Relaxed structures: CrRuFeGe

In CrRuFeGe, one Ge atom in 8 was replaced by Si, Ga or In. All runs used one cell of 32 atoms, in which the atoms and the lattice relaxed.

Si substituting for Ge in CrRuFeGe (R3m), 1 in 8, spin-polarized, relaxed in PBEsol (our DFT code):
{"group": "R3m", "cell": {"a": 8.192, "c": 19.998}, "sites": [["Cr", "3a", 0, 0, 0], ["Cr", "3a", 0, 0, 0.5002], ["Cr", "9b", 0.0007, 0.5004, 0.4999], ["Cr", "9b", 0.1671, 0.3341, 0.3337], ["Fe", "3a", 0, 0, 0.1241], ["Fe", "3a", 0, 0, 0.6261], ["Fe", "9b", 0.0013, 0.5006, 0.6251], ["Fe", "9b", 0.1683, 0.3366, 0.4578], ["Ge", "3a", 0, 0, 0.25], ["Ge", "9b", 0.0005, 0.5003, 0.7499], ["Ge", "9b", 0.1669, 0.3338, 0.5835], ["Ru", "3a", 0, 0, 0.3753], ["Ru", "3a", 0, 0, 0.8732], ["Ru", "9b", 0.0045, 0.5023, 0.3756], ["Ru", "9b", 0.1669, 0.3338, 0.2082], ["Si", "3a", 0, 0, 0.75]]}

Si substituting for Ge in CrRuFeGe (R3m), 1 in 8, spin-polarized, relaxed in r2SCAN (VASP) (doubtful):
{"group": "R3m", "cell": {"a": 8.253, "c": 20.174}, "sites": [["Cr", "3a", 0, 0, 0.0005], ["Cr", "3a", 0, 0, 0.5004], ["Cr", "9b", 0.0007, 0.5003, 0.5002], ["Cr", "9b", 0.1671, 0.3342, 0.334], ["Fe", "3a", 0, 0, 0.1236], ["Fe", "3a", 0, 0, 0.6255], ["Fe", "9b", 0.0009, 0.5005, 0.6244], ["Fe", "9b", 0.1684, 0.3368, 0.4571], ["Ge", "3a", 0, 0, 0.2504], ["Ge", "9b", 0.0002, 0.5001, 0.7502], ["Ge", "9b", 0.1669, 0.3338, 0.5839], ["Ru", "3a", 0, 0, 0.3753], ["Ru", "3a", 0, 0, 0.8733], ["Ru", "9b", 0.0044, 0.5022, 0.3756], ["Ru", "9b", 0.167, 0.334, 0.2083], ["Si", "3a", 0, 0, 0.7503]]}

Ga substituting for Ge in CrRuFeGe (R3m), 1 in 8, spin-polarized, relaxed in PBEsol (our DFT code):
{"group": "R3m", "cell": {"a": 8.2, "c": 20.057}, "sites": [["Cr", "3a", 0, 0, 0.0002], ["Cr", "3a", 0, 0, 0.5], ["Cr", "9b", 0.0021, 0.5011, 0.4996], ["Cr", "9b", 0.1677, 0.3354, 0.3341], ["Fe", "3a", 0, 0, 0.1254], ["Fe", "3a", 0, 0, 0.6237], ["Fe", "9b", 0.0028, 0.5014, 0.1253], ["Fe", "9b", 0.1673, 0.3345, 0.958], ["Ga", "3a", 0, 0, 0.75], ["Ge", "3a", 0, 0, 0.25], ["Ge", "9b", 0.0004, 0.5002, 0.2499], ["Ge", "9b", 0.1669, 0.3338, 0.0835], ["Ru", "3a", 0, 0, 0.3745], ["Ru", "3a", 0, 0, 0.8758], ["Ru", "9b", 0.0012, 0.5006, 0.8752], ["Ru", "9b", 0.1677, 0.3355, 0.708]]}

In substituting for Ge in CrRuFeGe (R3m), 1 in 8, spin-polarized, relaxed in PBEsol (our DFT code):
{"group": "R3m", "cell": {"a": 8.242, "c": 20.169}, "sites": [["Cr", "3a", 0, 0, 0.0005], ["Cr", "3a", 0, 0, 0.4998], ["Cr", "9b", 0.0002, 0.5001, 0.5001], ["Cr", "9b", 0.1667, 0.3333, 0.3334], ["Fe", "3a", 0, 0, 0.1266], ["Fe", "3a", 0, 0, 0.6206], ["Fe", "9b", 0.0109, 0.5055, 0.1264], ["Fe", "9b", 0.1684, 0.3367, 0.9576], ["Ge", "3a", 0, 0, 0.25], ["Ge", "9b", 0.0016, 0.5008, 0.2496], ["Ge", "9b", 0.1674, 0.3349, 0.0837], ["In", "3a", 0, 0, 0.7501], ["Ru", "3a", 0, 0, 0.3738], ["Ru", "3a", 0, 0, 0.8796], ["Ru", "9b", 0.0024, 0.5012, 0.8754], ["Ru", "9b", 0.1725, 0.3449, 0.7067]]}
